Crystal record: MgGeAl4S8 (R3m)

This crystal was built from MgGeIn4S8 (R3m) by replacing In by Al.

Method
Structure relaxed by r2SCAN in the program VASP. Also run on that structure: the hybrid HSE06 (VASP). Relaxed separately: PBEsol (VASP).

Computing times, on virtual CPUs of a shared AMD EPYC server
Method | k-points | One run
r2SCAN (VASP) | 6×6×6 | not given
r2SCAN (GPAW) | 6×6×6 | 17 min on 8 CPUs
PBEsol (VASP) | 6×6×6 | not given
HSE06 (VASP) | 6×6×6 | not given
One run is the wall time to compute the 14-atom cell from scratch, at fixed geometry with those k-points, plus any analysis of its bands, orbitals and charges, which differs between methods. HSE06 (VASP) takes its exact exchange from every second k-point along each axis.

The formation energy's elemental references include the S8 molecule.

Properties
Property | r2SCAN | HSE06 | PBEsol
Band gap (eV) | 0.54 | 0.90 | 0.16
Formation energy (eV/atom) | −1.102 | n/a | −0.986
Volume per atom (Å³) | 19.14 | n/a | 18.97
Harmonic-mean electron mass (m_e) | 0.391 | n/a | n/a
Harmonic-mean hole mass (m_e) | 0.71 | n/a | n/a

In r2SCAN the gap is indirect; the valence edge is mainly S p and Ge s.

Stability
At 0 K, the machine-learned potential PET-MAD-S 1.6 finds no imaginary vibration at the zone centre.

Structure
data_MgGeAl4S8
_symmetry_space_group_name_H-M 'R3m'
_symmetry_Int_Tables_number 160
_cell_length_a 7.201
_cell_length_b 7.201
_cell_length_c 17.903
_cell_angle_alpha 90
_cell_angle_beta 90
_cell_angle_gamma 120
loop_
_atom_site_label
_atom_site_fract_x
_atom_site_fract_y
_atom_site_fract_z
Mg1 0 0 0.0025
S1 0 0 0.6238
S2 0 0 0.1386
S3 0.3114 0.1557 0.2852
S4 0.0088 0.5044 0.1388
Ge1 0 0 0.3737
Al1 0 0 0.7616
Al2 0.1621 0.3242 0.2128

Mg has 4 S at 2.39 to 2.44 Å; Ge has 6 S at 2.51 to 2.68 Å.